Relaxed structures: IrRhNi2

In IrRhNi2, one Rh atom in 9 was replaced by Pd or Au. All runs used one cell of 36 atoms, in which the atoms and the lattice relaxed.

Pd substituting for Rh in IrRhNi2 (I-4m2), 1 in 9, relaxed in r2SCAN:
{"group": "I-4m2", "cell": {"a": 10.876, "c": 7.474}, "sites": [["Ir", "2d", 0, 0.5, 0.75], ["Ir", "8h", 0.1667, 0.3333, 0.25], ["Ir", "8i", 0, 0.1691, 0.7523], ["Ni", "2a", 0, 0, 0], ["Ni", "2c", 0, 0.5, 0.25], ["Ni", "8g", 0.1674, 0.1674, 0.5], ["Ni", "8h", 0.1668, 0.3332, 0.75], ["Ni", "8i", 0, 0.1664, 0.2487], ["Ni", "8i", 0, 0.3334, 0.0001], ["Pd", "2b", 0, 0, 0.5], ["Rh", "8g", 0.1667, 0.1667, 0], ["Rh", "8i", 0, 0.3326, 0.5]]}

Pd substituting for Rh in IrRhNi2 (I-4m2), 1 in 9, relaxed in PBEsol:
{"group": "I-4m2", "cell": {"a": 10.847, "c": 7.428}, "sites": [["Ir", "2d", 0, 0.5, 0.75], ["Ir", "8h", 0.1667, 0.3333, 0.25], ["Ir", "8i", 0, 0.169, 0.7522], ["Ni", "2a", 0, 0, 0], ["Ni", "2c", 0, 0.5, 0.25], ["Ni", "8g", 0.1674, 0.1674, 0.5], ["Ni", "8h", 0.1667, 0.3333, 0.75], ["Ni", "8i", 0, 0.1664, 0.2489], ["Ni", "8i", 0, 0.3334, 0.0002], ["Pd", "2b", 0, 0, 0.5], ["Rh", "8g", 0.1667, 0.1667, 0], ["Rh", "8i", 0, 0.3328, 0.5]]}

Au substituting for Rh in IrRhNi2 (I-4m2), 1 in 9, relaxed in r2SCAN:
{"group": "I-4m2", "cell": {"a": 10.898, "c": 7.488}, "sites": [["Au", "2b", 0, 0, 0.5], ["Ir", "2d", 0, 0.5, 0.75], ["Ir", "8h", 0.1666, 0.3334, 0.25], ["Ir", "8i", 0, 0.1718, 0.7553], ["Ni", "2a", 0, 0, 0], ["Ni", "2c", 0, 0.5, 0.25], ["Ni", "8g", 0.1685, 0.1685, 0.5], ["Ni", "8h", 0.1668, 0.3332, 0.75], ["Ni", "8i", 0, 0.167, 0.247], ["Ni", "8i", 0, 0.3339, 0.0011], ["Rh", "8g", 0.167, 0.167, 0], ["Rh", "8i", 0, 0.3327, 0.5001]]}

Au substituting for Rh in IrRhNi2 (I-4m2), 1 in 9, relaxed in PBEsol:
{"group": "I-4m2", "cell": {"a": 10.867, "c": 7.443}, "sites": [["Au", "2b", 0, 0, 0.5], ["Ir", "2d", 0, 0.5, 0.75], ["Ir", "8h", 0.1667, 0.3333, 0.25], ["Ir", "8i", 0, 0.1715, 0.7551], ["Ni", "2a", 0, 0, 0], ["Ni", "2c", 0, 0.5, 0.25], ["Ni", "8g", 0.1684, 0.1684, 0.5], ["Ni", "8h", 0.1667, 0.3333, 0.75], ["Ni", "8i", 0, 0.167, 0.2472], ["Ni", "8i", 0, 0.3339, 0.0012], ["Rh", "8g", 0.167, 0.167, 0], ["Rh", "8i", 0, 0.3328, 0.5001]]}
